Relaxed structures: V3Mn

A uniaxial stress strained V3Mn along [001]. Positive strain is tensile. Indices refer to the conventional cell of the ordered crystal (Cmmm). On the cubic axes of the simpler crystal in which V and Mn aren't told apart, [001] is of the type <110>. The atoms and the rest of the lattice relaxed, so that the only stress is the imposed one.

V3Mn (Cmmm), -1.2% uniaxial strain along [001], relaxed in PBE (Quantum ESPRESSO):
{"group": "Cmmm", "cell": {"a": 2.938, "b": 4.263, "c": 8.044}, "sites": [["Mn", "2c", 0, 0.5, 0.5], ["V", "2b", 0, 0.5, 0], ["V", "4k", 0, 0, 0.2625]]}

V3Mn (Cmmm), +1.2% uniaxial strain along [001], relaxed in PBE (Quantum ESPRESSO):
{"group": "Cmmm", "cell": {"a": 2.916, "b": 4.221, "c": 8.239}, "sites": [["Mn", "2c", 0, 0.5, 0.5], ["V", "2b", 0, 0.5, 0], ["V", "4k", 0, 0, 0.2632]]}

V3Mn (Cmmm), +2.4% uniaxial strain along [001], relaxed in PBE (Quantum ESPRESSO):
{"group": "Cmmm", "cell": {"a": 2.909, "b": 4.197, "c": 8.337}, "sites": [["Mn", "2c", 0, 0.5, 0.5], ["V", "2b", 0, 0.5, 0], ["V", "4k", 0, 0, 0.2636]]}

V3Mn (Cmmm), +2.4% uniaxial strain along [001], other dimensions held, relaxed in PBE (Quantum ESPRESSO):
{"group": "Cmmm", "cell": {"a": 2.926, "b": 4.243, "c": 8.337}, "sites": [["Mn", "2c", 0, 0.5, 0.5], ["V", "2b", 0, 0.5, 0], ["V", "4k", 0, 0, 0.2639]]}
